Orthorhombic CoWP from first principles

The starting structure is Materials Project mp-1102504.

Method
VASP relaxed the atoms and the lattice in PBE, with PBE PAW potentials (P, Co, W_sv), a 520 eV cutoff, Gaussian smearing of 0.1 eV and 5×7×4 k-points along the computed cell's own vectors. The spins are collinear and spin–orbit coupling is left out, so no moment has an orbital part. An atom's moment is the part within a sphere round it, so the atoms' moments needn't add up to the cell's.

Computing times, on virtual CPUs of a shared server
Method | k-points | Work | Runs | Total CPU time
PBE (VASP) | 5×7×4 | 1 cell of 12 atoms, relaxed | 6 | 2.5 h
A total includes any relaxation, mostly from another method's geometry, and further runs for band edges, spin states, other properties or references, whose cells and meshes can differ.

The PBE formation energy is against the pure elements, each relaxed by the same method, and has no fitted corrections. In a test on known compounds, such values lay typically 0.05 eV per atom from measured enthalpies, and over 0.18 in one case of ten. It doesn't show whether the crystal is stable against other compounds.

Structure
The crystal is orthorhombic (Pnma). Its 12-atom cell in POSCAR format:
CoWP
1.0
5.7921 0 0
0 3.7533 0
0 0 6.7431
P Co W
4 4 4
Direct
0.2318 0.25 0.1209
0.7318 0.25 0.3791
0.7682 0.75 0.8791
0.2682 0.75 0.6209
0.8589 0.25 0.0696
0.3589 0.25 0.4304
0.1411 0.75 0.9304
0.6411 0.75 0.5696
0.9679 0.25 0.6686
0.4679 0.25 0.8314
0.0321 0.75 0.3314
0.5321 0.75 0.1686

Spin moments in μB, in the same order of atoms:
PBE: 0.00 0.00 0.00 0.00 0.00 0.00 0.00 0.00 0.00 0.00 0.00 0.00

Results
Property | Method and value
Net spin moment of the 12-atom cell | PBE gives 0.00 μB
Formation energy | PBE gives −0.451 eV/atom
Volume | PBE gives 12.22 Å³ per atom

In PBE the state given has no atom with a moment of 0.1 μB or more, and no gap or one of under 0.1 eV. Its spins started with sizes of 2.5 μB on Co. The crystal was first relaxed from a start with parallel spins, and two other patterns of signs were then tried at that geometry. Both ended with much the same moments as the first. An order that wasn't tried may lie lower. The relaxation kept the symmetry of the atoms and their starting spins. Any distortions of under 0.02 Å were then averaged out.